Crystal record: InZn4As3 (P4/mmm)

InZn4As3 was derived from RbZn4As3 (P4/mmm) by replacing Rb by In.

We optimised the atoms and lattice with plane-wave PBEsol in VASP, keeping the symmetry. For comparison we relaxed it with the machine-learned potential PET-OMAD-S.

Computing times, on virtual CPUs of a shared server
Method | k-points | Work | Runs | Total CPU time
PBEsol (VASP) | 9×9×4 | 4 cells of 8 atoms, relaxed, some with elastic constants | 109 | 8.8 h
PET-OMAD-S | n/a | 4 cells of 8 atoms, relaxed, some with phonons and elastic constants | 107 | 3 min
This crystal was computed as one of a series. A total includes any relaxation, mostly from another method's geometry, and further runs for band edges, spin states, other properties or references, whose cells and meshes can differ.

The density of states is a broadened average over interpolated bands, and can be 20% or more from the value at the Fermi level itself.

The crystal is tetragonal (P4/mmm). Its primitive cell in extended XYZ format, in Å:
8
Lattice="4.0339 0 0 0 4.0339 0 0 0 9.9484" pbc="T T T"
Zn 0 2.017 1.677
Zn 0 2.017 8.272
Zn 2.017 0 8.272
Zn 2.017 0 1.677
As 0 0 0
As 2.017 2.017 3.154
As 2.017 2.017 6.794
In 0 0 4.974

Formation energy (eV/atom): PBEsol gives −0.027, PET-OMAD-S gives −0.050
Volume per atom (Å³): PBEsol gives 20.24, PET-OMAD-S gives 19.89
Bulk modulus (GPa): PBEsol gives 43, PET-OMAD-S gives 48
Density of states at E_F (states/eV per atom): PBEsol gives 0.17
Shear modulus (GPa): PBEsol gives 13, PET-OMAD-S gives 14
Debye temperature from elasticity (K): PBEsol gives 179, PET-OMAD-S gives 187

It has no band gap in PBEsol.

At 0 K, PET-OMAD-S finds a vibration that is very soft or unstable.